Relaxed structures: Cs2PbCrCl6

In Cs2PbCrCl6, one Pb atom in 4 was replaced by Ag, Sb or Bi. All runs used one cell of 40 atoms, in which the atoms and the lattice relaxed.

Ag substituting for Pb in Cs2PbCrCl6 (I4/m), 1 in 4, spin-polarized, relaxed in PBEsol:
{"group": "I4/m", "cell": {"a": 10.445, "c": 20.752}, "sites": [["Ag", "2a", 0, 0, 0], ["Cl", "4e", 0, 0, 0.1269], ["Cl", "4e", 0, 0, 0.3632], ["Cl", "8g", 0, 0.5, 0.1155], ["Cl", "8h", 0, 0.2707, 0], ["Cl", "8h", 0, 0.2684, 0.5], ["Cl", "16i", 0.0002, 0.7694, 0.2467], ["Cr", "4c", 0, 0.5, 0], ["Cr", "4e", 0, 0, 0.2453], ["Cs", "16i", 0.2437, 0.2438, 0.1211], ["Pb", "2b", 0, 0, 0.5], ["Pb", "4d", 0, 0.5, 0.25]]}

Sb substituting for Pb in Cs2PbCrCl6 (I4/m), 1 in 4, spin-polarized, relaxed in PBEsol:
{"group": "I4/m", "cell": {"a": 10.503, "c": 21.002}, "sites": [["Cl", "4e", 0, 0, 0.13], ["Cl", "4e", 0, 0, 0.3656], ["Cl", "8g", 0, 0.5, 0.1152], ["Cl", "8h", 0.0001, 0.2578, 0], ["Cl", "8h", 0.0001, 0.2696, 0.5], ["Cl", "16i", 0.0002, 0.7686, 0.2478], ["Cr", "4c", 0, 0.5, 0], ["Cr", "4e", 0, 0, 0.2481], ["Cs", "16i", 0.2493, 0.7507, 0.3747], ["Pb", "2b", 0, 0, 0.5], ["Pb", "4d", 0, 0.5, 0.25], ["Sb", "2a", 0, 0, 0]]}
